GeSiS4 (I-4)

The starting structure is that of GeS2 (I-42d), with 1/2 of the Ge replaced by Si in one ordered arrangement.

How was it computed?
VASP relaxed the cell in PBEsol, with PBE PAW potentials (Si, S, Ge_d), a 500 eV cutoff, Gaussian smearing of 0.02 eV. That geometry also served for the hybrid HSE06@PBE (GPAW) and GLLB-SC (GPAW). A copy was also relaxed with the machine-learned potential SevenNet-l3i5.

Computing times, on virtual CPUs of a shared server
Method | k-points | One run
PBEsol (VASP) | 6×6×6 | not given
GLLB-SC (GPAW) | 6×6×6 | 48 s on 2 CPUs
HSE06@PBE (GPAW) | 3×3×3 | 30 s on 2 CPUs
SevenNet-l3i5 | n/a | under 1 s on 1 CPU
One run is the wall time to compute the 6-atom cell from scratch, at fixed geometry with those k-points, plus any analysis of its bands, orbitals and charges, which differs between methods.

The HSE06@PBE k-mesh misses a band edge, which was reached by a step of 0.36 eV along the PBEsol bands. The formation energy's elemental references include the S8 molecule.

Where are the atoms?
The crystal is tetragonal (I-4). Its primitive cell in extended XYZ format, in Å:
6
Lattice="-2.771 2.771 4.398 2.771 -2.771 4.398 2.771 2.771 -4.398" pbc="T T T"
Si 0 2.771 2.199
S 1.334 1.489 3.264
S 1.489 -1.334 5.532
S 1.437 1.282 -1.134
S 1.282 4.105 1.134
Ge 0 0 0

Si has 4 S at 2.13 Å; Ge has 4 S at 2.24 Å.

What does the calculation predict?
Property | Method and value
Band gap (eV) | PBEsol gives 2.28, HSE06@PBE gives 3.42, GLLB-SC gives 3.92
Formation energy (eV/atom) | PBEsol gives −0.507, SevenNet-l3i5 gives −0.477
Volume per atom (Å³) | PBEsol gives 22.51, SevenNet-l3i5 gives 24.32
Bulk modulus (GPa) | SevenNet-l3i5 gives 20
Harmonic-mean electron mass (m_e) | PBEsol gives 0.784, GLLB-SC gives 0.830

In PBEsol the gap is indirect; the valence edge is mainly S p; the conduction edge is mainly S p and Ge s.

What is known of its stability?
At 0 K, SevenNet-l3i5 finds no imaginary vibration in a supercell of 48 atoms.